Monoclinic AgAuSn6Bi2 from first principles

This crystal was derived from PdAuSn6Bi2 (P2; itself made from AuSn4 by substitution) by replacing Pd by Ag.

PBEsol: plane-wave DFT (VASP), gave the structure
PET-OMat-S: machine-learned potential, relaxed for itself
r2SCAN: meta-GGA DFT (GPAW), relaxed for itself

Computing times, on virtual CPUs of a shared Intel Xeon server
Method | k-points | One run
PBEsol (VASP) | 5×5×5 | not given
r2SCAN (GPAW) | 5×5×5 | 4.5 min on 8 CPUs
PET-OMat-S | n/a | under 1 s on 1 CPU
One run is the wall time to compute the 10-atom cell from scratch, at fixed geometry with those k-points, plus any analysis of its bands, orbitals and charges, which differs between methods.

The density of states is a broadened average over interpolated bands, and can be 20% or more from the value at the Fermi level itself.

data_AgAuSn6Bi2
_symmetry_space_group_name_H-M 'P2'
_symmetry_Int_Tables_number 3
_cell_length_a 6.625
_cell_length_b 6.603
_cell_length_c 6.715
_cell_angle_alpha 90
_cell_angle_beta 118.18
_cell_angle_gamma 90
loop_
_atom_site_label
_atom_site_fract_x
_atom_site_fract_y
_atom_site_fract_z
Ag1 0.5 0.5118 0
Sn1 0.4433 0.8232 0.258
Sn2 0.041 0.6709 0.7428
Sn3 0.2803 0.3339 0.2646
Au1 0 0.0044 0
Bi1 0.2301 0.164 0.7346

Method | Formation energy (eV/atom) | Volume per atom (Å³) | Density of states at E_F (states/eV per atom)
PBEsol | −0.041 | 25.89 | 0.41
PET-OMat-S | 0.007 | 27.45 | n/a
r2SCAN | n/a | 26.95 | 0.38

It has no band gap in PBEsol.

At 0 K, PET-OMat-S finds almost no stiffness against one strain.